Relaxed structures: Zr3PdAl3Ge2

In Zr3PdAl3Ge2, every Pd atom was replaced by Rh or Pt. Each began in the structure of Zr3PdAl3Ge2, and the atoms and the lattice relaxed within its symmetry.

Zr3PdAl3Ge2 (P-62m), relaxed in AM05 (VASP):
{"group": "P-62m", "cell": {"a": 6.758, "c": 3.89}, "sites": [["Al", "3g", 0, 0.2424, 0.5], ["Ge", "2d", "1/3", "2/3", 0.5], ["Pd", "1a", 0, 0, 0], ["Zr", "3f", 0, 0.5826, 0]]}

Zr3PdAl3Ge2 (P-62m), relaxed in r2SCAN (our DFT code):
{"group": "P-62m", "cell": {"a": 6.806, "c": 3.915}, "sites": [["Al", "3g", 0, 0.2416, 0.5], ["Ge", "2d", "1/3", "2/3", 0.5], ["Pd", "1a", 0, 0, 0], ["Zr", "3f", 0, 0.5856, 0]]}

Zr3PdAl3Ge2 (P-62m), relaxed in mBEEF (VASP):
{"group": "P-62m", "cell": {"a": 6.834, "c": 3.843}, "sites": [["Al", "3g", 0, 0.2432, 0.5], ["Ge", "2d", "1/3", "2/3", 0.5], ["Pd", "1a", 0, 0, 0], ["Zr", "3f", 0, 0.5931, 0]]}

Zr3RhAl3Ge2 (P-62m), relaxed in r2SCAN (our DFT code):
{"group": "P-62m", "cell": {"a": 6.7, "c": 3.999}, "sites": [["Al", "3g", 0, 0.2364, 0.5], ["Ge", "2d", "1/3", "2/3", 0.5], ["Rh", "1a", 0, 0, 0], ["Zr", "3f", 0, 0.5809, 0]]}

Zr3RhAl3Ge2 (P-62m), relaxed in mBEEF (VASP):
{"group": "P-62m", "cell": {"a": 6.663, "c": 3.98}, "sites": [["Al", "3g", 0, 0.2368, 0.5], ["Ge", "2d", "1/3", "2/3", 0.5], ["Rh", "1a", 0, 0, 0], ["Zr", "3f", 0, 0.5799, 0]]}

Zr3PtAl3Ge2 (P-62m), relaxed in AM05 (VASP):
{"group": "P-62m", "cell": {"a": 6.798, "c": 3.872}, "sites": [["Al", "3g", 0, 0.2447, 0.5], ["Ge", "2d", "1/3", "2/3", 0.5], ["Pt", "1a", 0, 0, 0], ["Zr", "3f", 0, 0.592, 0]]}

Zr3PtAl3Ge2 (P-62m), relaxed in r2SCAN (our DFT code):
{"group": "P-62m", "cell": {"a": 6.845, "c": 3.9}, "sites": [["Al", "3g", 0, 0.2435, 0.5], ["Ge", "2d", "1/3", "2/3", 0.5], ["Pt", "1a", 0, 0, 0], ["Zr", "3f", 0, 0.5948, 0]]}

Zr3PtAl3Ge2 (P-62m), relaxed in mBEEF (VASP):
{"group": "P-62m", "cell": {"a": 6.839, "c": 3.848}, "sites": [["Al", "3g", 0, 0.2439, 0.5], ["Ge", "2d", "1/3", "2/3", 0.5], ["Pt", "1a", 0, 0, 0], ["Zr", "3f", 0, 0.5954, 0]]}
